Relaxed structures: TiPt3Se8

One point defect at a time was put into TiPt3Se8: Se vacancy (site 3 of 4); Se-on-Pt antisite (site 2 of 2). The perfect cell has 36 atoms. Its lattice was held, and the atoms relaxed.

A neutral Se vacancy (site 3 of 4) in TiPt3Se8 (P-3m1), 36-atom cell, relaxed in r2SCAN+D3(BJ):
{"group": "P31m", "cell": {"a": 6.386, "c": 21.885}, "sites": [["Pt", "3c", 0, 0.6663, 0.7578], ["Pt", "3c", 0, 0.6664, 0.2421], ["Pt", "3c", 0, 0.6667, 0], ["Se", "1a", 0, 0, 0.0601], ["Se", "1a", 0, 0, 0.3021], ["Se", "1a", 0, 0, 0.8172], ["Se", "2b", "1/3", "2/3", 0.0601], ["Se", "2b", "1/3", "2/3", 0.3028], ["Se", "2b", "1/3", "2/3", 0.5685], ["Se", "2b", "1/3", "2/3", 0.8178], ["Se", "3c", 0, 0.2989, 0.436], ["Se", "3c", 0, 0.3312, 0.6971], ["Se", "3c", 0, 0.3332, 0.1822], ["Se", "3c", 0, 0.3332, 0.9398], ["Ti", "3c", 0, 0.6078, 0.4964]]}

A neutral Se vacancy (site 3 of 4) in TiPt3Se8 (P-3m1), 36-atom cell, relaxed in rVV10:
{"group": "P31m", "cell": {"a": 6.533, "c": 21.679}, "sites": [["Pt", "3c", 0, 0.6661, 0.7583], ["Pt", "3c", 0, 0.6663, 0.2413], ["Pt", "3c", 0, 0.6666, 0.9998], ["Se", "1a", 0, 0, 0.0616], ["Se", "1a", 0, 0, 0.303], ["Se", "1a", 0, 0, 0.8194], ["Se", "2b", "1/3", "2/3", 0.0618], ["Se", "2b", "1/3", "2/3", 0.3039], ["Se", "2b", "1/3", "2/3", 0.5702], ["Se", "2b", "1/3", "2/3", 0.8201], ["Se", "3c", 0, 0.2979, 0.4356], ["Se", "3c", 0, 0.3304, 0.6959], ["Se", "3c", 0, 0.3331, 0.9378], ["Se", "3c", 0, 0.3331, 0.1798], ["Ti", "3c", 0, 0.606, 0.4968]]}

A neutral Se-on-Pt antisite (site 2 of 2) in TiPt3Se8 (P-3m1), 36-atom cell, relaxed in r2SCAN+D3(BJ):
{"group": "P31m", "cell": {"a": 6.386, "c": 21.885}, "sites": [["Pt", "1a", 0, 0, 0.004], ["Pt", "1a", 0, 0, 0.2424], ["Pt", "2b", "1/3", "2/3", 0.0036], ["Pt", "2b", "1/3", "2/3", 0.2424], ["Pt", "2b", "1/3", "2/3", 0.7574], ["Se", "1a", 0, 0, 0.7563], ["Se", "3c", 0, 0.3333, 0.3028], ["Se", "3c", 0, 0.3335, 0.5634], ["Se", "3c", 0, 0.3335, 0.0636], ["Se", "3c", 0, 0.3469, 0.8216], ["Se", "3c", 0, 0.6508, 0.6927], ["Se", "3c", 0, 0.6666, 0.1826], ["Se", "3c", 0, 0.667, 0.4301], ["Se", "3c", 0, 0.6671, 0.9432], ["Ti", "1a", 0, 0, 0.4972], ["Ti", "2b", "1/3", "2/3", 0.4964]]}

A neutral Se-on-Pt antisite (site 2 of 2) in TiPt3Se8 (P-3m1), 36-atom cell, relaxed in rVV10:
{"group": "P31m", "cell": {"a": 6.533, "c": 21.679}, "sites": [["Pt", "1a", 0, 0, 0.0034], ["Pt", "1a", 0, 0, 0.2427], ["Pt", "2b", "1/3", "2/3", 0.003], ["Pt", "2b", "1/3", "2/3", 0.2428], ["Pt", "2b", "1/3", "2/3", 0.7574], ["Se", "1a", 0, 0, 0.756], ["Se", "3c", 0, 0.3332, 0.3047], ["Se", "3c", 0, 0.3333, 0.0647], ["Se", "3c", 0, 0.3337, 0.5649], ["Se", "3c", 0, 0.3479, 0.8235], ["Se", "3c", 0, 0.6503, 0.6909], ["Se", "3c", 0, 0.6665, 0.1812], ["Se", "3c", 0, 0.6669, 0.9408], ["Se", "3c", 0, 0.6672, 0.4293], ["Ti", "1a", 0, 0, 0.498], ["Ti", "2b", "1/3", "2/3", 0.4966]]}
